Relaxed structures: YIr

Films of YIr with (110) faces were cut to different thicknesses. Each has the bulk's composition, and bare surfaces. The in-plane lattice was held at the bulk's, and all atoms relaxed.

The (110) surface of YIr (Pm-3m), 4.8 Å film, relaxed in r2SCAN (VASP):
4
Lattice="3.4176 0 0 0 4.8331 0 0 0 15.3915" pbc="T T F"
Y 1.709 0 6.439
Ir 0 2.417 6.731
Ir 0 0 8.661
Y 1.709 2.417 8.952

The (110) surface of YIr (Pm-3m), 4.8 Å film, relaxed in PBEsol (Quantum ESPRESSO):
4
Lattice="3.3837 0 0 0 4.7852 0 0 0 15.3915" pbc="T T F"
Y 1.692 0 6.436
Ir 0 2.393 6.763
Ir 0 0 8.629
Y 1.692 2.393 8.956

The (110) surface of YIr (Pm-3m), 9.6 Å film, relaxed in r2SCAN (VASP):
8
Lattice="3.4176 0 0 0 4.8331 0 0 0 20.1744" pbc="T T F"
Y 1.709 0 6.399
Ir 0 2.417 6.643
Ir 0 0 8.787
Y 1.709 2.417 8.89
Y 1.709 0 11.284
Ir 0 2.417 11.387
Ir 0 0 13.532
Y 1.709 2.417 13.775

The (110) surface of YIr (Pm-3m), 9.6 Å film, relaxed in PBEsol (Quantum ESPRESSO):
8
Lattice="3.3837 0 0 0 4.7852 0 0 0 20.1744" pbc="T T F"
Y 1.692 0 6.429
Ir 0 2.393 6.69
Ir 0 0 8.787
Y 1.692 2.393 8.909
Y 1.692 0 11.266
Ir 0 2.393 11.387
Ir 0 0 13.484
Y 1.692 2.393 13.745

The (110) surface of YIr (Pm-3m), 14.3 Å film, relaxed in r2SCAN (VASP):
12
Lattice="3.4176 0 0 0 4.8331 0 0 0 24.9573" pbc="T T F"
Y 1.709 0 6.364
Ir 0 2.417 6.61
Ir 0 0 8.793
Y 1.709 2.417 8.848
Y 1.709 0 11.251
Ir 0 2.417 11.305
Ir 0 0 13.652
Y 1.709 2.417 13.707
Y 1.709 0 16.109
Ir 0 2.417 16.165
Ir 0 0 18.347
Y 1.709 2.417 18.593

The (110) surface of YIr (Pm-3m), 14.3 Å film, relaxed in PBEsol (Quantum ESPRESSO):
12
Lattice="3.3837 0 0 0 4.7852 0 0 0 24.9573" pbc="T T F"
Y 1.692 0 6.42
Ir 0 2.393 6.684
Ir 0 0 8.82
Y 1.692 2.393 8.891
Y 1.692 0 11.26
Ir 0 2.393 11.324
Ir 0 0 13.633
Y 1.692 2.393 13.697
Y 1.692 0 16.067
Ir 0 2.393 16.137
Ir 0 0 18.274
Y 1.692 2.393 18.537

The (110) surface of YIr (Pm-3m), 19.1 Å film, relaxed in r2SCAN (VASP):
16
Lattice="3.4176 0 0 0 4.8331 0 0 0 29.7402" pbc="T T F"
Y 1.709 0 6.345
Ir 0 2.417 6.593
Ir 0 0 8.784
Y 1.709 2.417 8.826
Y 1.709 0 11.227
Ir 0 2.417 11.28
Ir 0 0 13.654
Y 1.709 2.417 13.664
Y 1.709 0 16.077
Ir 0 2.417 16.086
Ir 0 0 18.46
Y 1.709 2.417 18.514
Y 1.709 0 20.914
Ir 0 2.417 20.957
Ir 0 0 23.147
Y 1.709 2.417 23.395

The (110) surface of YIr (Pm-3m), 19.1 Å film, relaxed in PBEsol (Quantum ESPRESSO):
16
Lattice="3.3837 0 0 0 4.7852 0 0 0 29.7402" pbc="T T F"
Y 1.692 0 6.42
Ir 0 2.393 6.682
Ir 0 0 8.829
Y 1.692 2.393 8.885
Y 1.692 0 11.257
Ir 0 2.393 11.316
Ir 0 0 13.662
Y 1.692 2.393 13.676
Y 1.692 0 16.065
Ir 0 2.393 16.078
Ir 0 0 18.424
Y 1.692 2.393 18.483
Y 1.692 0 20.855
Ir 0 2.393 20.911
Ir 0 0 23.059
Y 1.692 2.393 23.32
